Relaxed structures: BaPbHf2O6

Shear strain was applied to BaPbHf2O6 between [001] and [010]. The strain is the decrease of the right angle between them, in hundredths of a radian. Indices refer to the conventional cell of the ordered crystal (Pmm2). Only the atoms relaxed in the strained cells.

BaPbHf2O6 (Pmm2), +2.25% shear strain between [001] and [010], relaxed in PBEsol (VASP):
{"group": "Pm", "cell": {"a": 4.148, "b": 4.134, "c": 8.259, "beta": 91.29}, "sites": [["Ba", "1b", 0.4208, 0.5, 0.0028], ["Hf", "1a", 0.9166, 0, 0.7497], ["Hf", "1a", 0.9242, 0, 0.2504], ["O", "1a", 0.4309, 0, 0.7563], ["O", "1a", 0.4367, 0, 0.2412], ["O", "1a", 0.935, 0, 0.999], ["O", "1a", 0.9744, 0, 0.4999], ["O", "1b", 0.9509, 0.5, 0.7437], ["O", "1b", 0.9562, 0.5, 0.2518], ["Pb", "1b", 0.3343, 0.5, 0.5053]]}

BaPbHf2O6 (Pmm2), +2.25% shear strain between [001] and [010], relaxed in r2SCAN (VASP):
{"group": "Pm", "cell": {"a": 4.161, "b": 4.146, "c": 8.28, "beta": 91.29}, "sites": [["Ba", "1b", 0.4224, 0.5, 0.0025], ["Hf", "1a", 0.917, 0, 0.749], ["Hf", "1a", 0.9232, 0, 0.251], ["O", "1a", 0.4327, 0, 0.7547], ["O", "1a", 0.4372, 0, 0.2428], ["O", "1a", 0.9345, 0, 0.999], ["O", "1a", 0.9761, 0, 0.4998], ["O", "1b", 0.9519, 0.5, 0.7419], ["O", "1b", 0.9561, 0.5, 0.2545], ["Pb", "1b", 0.3288, 0.5, 0.5049]]}

BaPbHf2O6 (Pmm2), +4.5% shear strain between [001] and [010], relaxed in PBEsol (VASP):
{"group": "Pm", "cell": {"a": 4.148, "b": 4.134, "c": 8.26, "beta": 92.58}, "sites": [["Ba", "1b", 0.4202, 0.5, 0.0055], ["Hf", "1a", 0.9131, 0, 0.7497], ["Hf", "1a", 0.9284, 0, 0.2504], ["O", "1a", 0.4283, 0, 0.7553], ["O", "1a", 0.44, 0, 0.2396], ["O", "1a", 0.9355, 0, 0.998], ["O", "1a", 0.9738, 0, 0.4997], ["O", "1b", 0.9483, 0.5, 0.7417], ["O", "1b", 0.9592, 0.5, 0.2497], ["Pb", "1b", 0.3332, 0.5, 0.5104]]}

BaPbHf2O6 (Pmm2), +4.5% shear strain between [001] and [010], relaxed in r2SCAN (VASP):
{"group": "Pm", "cell": {"a": 4.161, "b": 4.146, "c": 8.282, "beta": 92.58}, "sites": [["Ba", "1b", 0.4219, 0.5, 0.0048], ["Hf", "1a", 0.9138, 0, 0.749], ["Hf", "1a", 0.9271, 0, 0.251], ["O", "1a", 0.4303, 0, 0.7539], ["O", "1a", 0.4402, 0, 0.2413], ["O", "1a", 0.9349, 0, 0.9979], ["O", "1a", 0.9755, 0, 0.4996], ["O", "1b", 0.9495, 0.5, 0.7401], ["O", "1b", 0.959, 0.5, 0.2526], ["Pb", "1b", 0.3278, 0.5, 0.5098]]}

BaPbHf2O6 (Pmm2), +6.75% shear strain between [001] and [010], relaxed in PBEsol (VASP):
{"group": "Pm", "cell": {"a": 4.15, "b": 4.134, "c": 8.263, "beta": 93.87}, "sites": [["Ba", "1b", 0.4194, 0.5, 0.0077], ["Hf", "1a", 0.91, 0, 0.7497], ["Hf", "1a", 0.9328, 0, 0.2503], ["O", "1a", 0.4259, 0, 0.7548], ["O", "1a", 0.4434, 0, 0.2381], ["O", "1a", 0.936, 0, 0.9971], ["O", "1a", 0.9728, 0, 0.4995], ["O", "1b", 0.946, 0.5, 0.7399], ["O", "1b", 0.9624, 0.5, 0.2478], ["Pb", "1b", 0.3313, 0.5, 0.515]]}

BaPbHf2O6 (Pmm2), +6.75% shear strain between [001] and [010], relaxed in r2SCAN (VASP):
{"group": "Pm", "cell": {"a": 4.163, "b": 4.146, "c": 8.285, "beta": 93.87}, "sites": [["Ba", "1b", 0.4214, 0.5, 0.0069], ["Hf", "1a", 0.9103, 0, 0.7489], ["Hf", "1a", 0.9318, 0, 0.2509], ["O", "1a", 0.4276, 0, 0.7533], ["O", "1a", 0.4439, 0, 0.2398], ["O", "1a", 0.9355, 0, 0.997], ["O", "1a", 0.9746, 0, 0.4994], ["O", "1b", 0.9465, 0.5, 0.7385], ["O", "1b", 0.9624, 0.5, 0.2511], ["Pb", "1b", 0.3261, 0.5, 0.5143]]}
